Relaxed structures: Sc5In2N7

In Sc5In2N7, every In atom was replaced by Al, Ga or Y. Each began in the structure of Sc5In2N7, and the atoms and the lattice relaxed within its symmetry.

Sc5Al2N7 (R-3m), relaxed in PBE (VASP):
{"group": "R-3m", "cell": {"a": 3.114, "c": 53.34}, "sites": [["Al", "6c", 0, 0, 0.1448], ["N", "3b", 0, 0, 0.5], ["N", "6c", 0, 0, 0.0742], ["N", "6c", 0, 0, 0.2096], ["N", "6c", 0, 0, 0.3581], ["Sc", "3a", 0, 0, 0], ["Sc", "6c", 0, 0, 0.2839], ["Sc", "6c", 0, 0, 0.4323]]}

Sc5Y2N7 (R-3m), relaxed in PBE (VASP):
{"group": "R-3m", "cell": {"a": 3.276, "c": 56.155}, "sites": [["N", "3b", 0, 0, 0.5], ["N", "6c", 0, 0, 0.0689], ["N", "6c", 0, 0, 0.2184], ["N", "6c", 0, 0, 0.3563], ["Sc", "3a", 0, 0, 0], ["Sc", "6c", 0, 0, 0.2874], ["Sc", "6c", 0, 0, 0.4252], ["Y", "6c", 0, 0, 0.1408]]}

Sc5Y2N7 (R-3m), held on the lattice of Sc5In2N7, relaxed in PBE (VASP):
{"group": "R-3m", "cell": {"a": 3.238, "c": 55.298}, "sites": [["N", "3b", 0, 0, 0.5], ["N", "6c", 0, 0, 0.0689], ["N", "6c", 0, 0, 0.2186], ["N", "6c", 0, 0, 0.3563], ["Sc", "3a", 0, 0, 0], ["Sc", "6c", 0, 0, 0.2874], ["Sc", "6c", 0, 0, 0.4251], ["Y", "6c", 0, 0, 0.1407]]}
